Relaxed structures: W5Mo2

Biaxial strain was applied to W5Mo2 in the (010) plane. Positive strain is tensile. Indices refer to the conventional cell of the ordered crystal (C2/m). On the cubic axes of the simpler crystal in which Mo and W aren't told apart, (010) is of the type {110}. The atoms and the rest of the lattice relaxed, so that the only stress is the imposed one.

W5Mo2 (C2/m), -0.8% biaxial strain in the (010) plane, relaxed in PBE (VASP):
{"group": "C2/m", "cell": {"a": 9.46, "b": 4.526, "c": 5.235, "beta": 95.77}, "sites": [["Mo", "4i", 0.1426, 0, 0.5717], ["W", "2a", 0, 0, 0], ["W", "4i", 0.072, 0.5, 0.2856], ["W", "4i", 0.214, 0.5, 0.8564]]}

W5Mo2 (C2/m), -1.6% biaxial strain in the (010) plane, relaxed in PBE (VASP):
{"group": "C2/m", "cell": {"a": 9.384, "b": 4.558, "c": 5.193, "beta": 95.77}, "sites": [["Mo", "4i", 0.1425, 0, 0.5718], ["W", "2a", 0, 0, 0], ["W", "4i", 0.0722, 0.5, 0.2856], ["W", "4i", 0.214, 0.5, 0.8562]]}

W5Mo2 (C2/m), -2.4% biaxial strain in the (010) plane, relaxed in PBE (VASP):
{"group": "C2/m", "cell": {"a": 9.308, "b": 4.588, "c": 5.15, "beta": 95.77}, "sites": [["Mo", "4i", 0.1425, 0, 0.5718], ["W", "2a", 0, 0, 0], ["W", "4i", 0.0722, 0.5, 0.2856], ["W", "4i", 0.2141, 0.5, 0.856]]}

W5Mo2 (C2/m), -2.4% biaxial strain in the (010) plane, other dimensions held, relaxed in PBE (VASP):
{"group": "C2/m", "cell": {"a": 9.308, "b": 4.492, "c": 5.15, "beta": 95.77}, "sites": [["Mo", "4i", 0.1425, 0, 0.5717], ["W", "2a", 0, 0, 0], ["W", "4i", 0.0723, 0.5, 0.2858], ["W", "4i", 0.214, 0.5, 0.856]]}
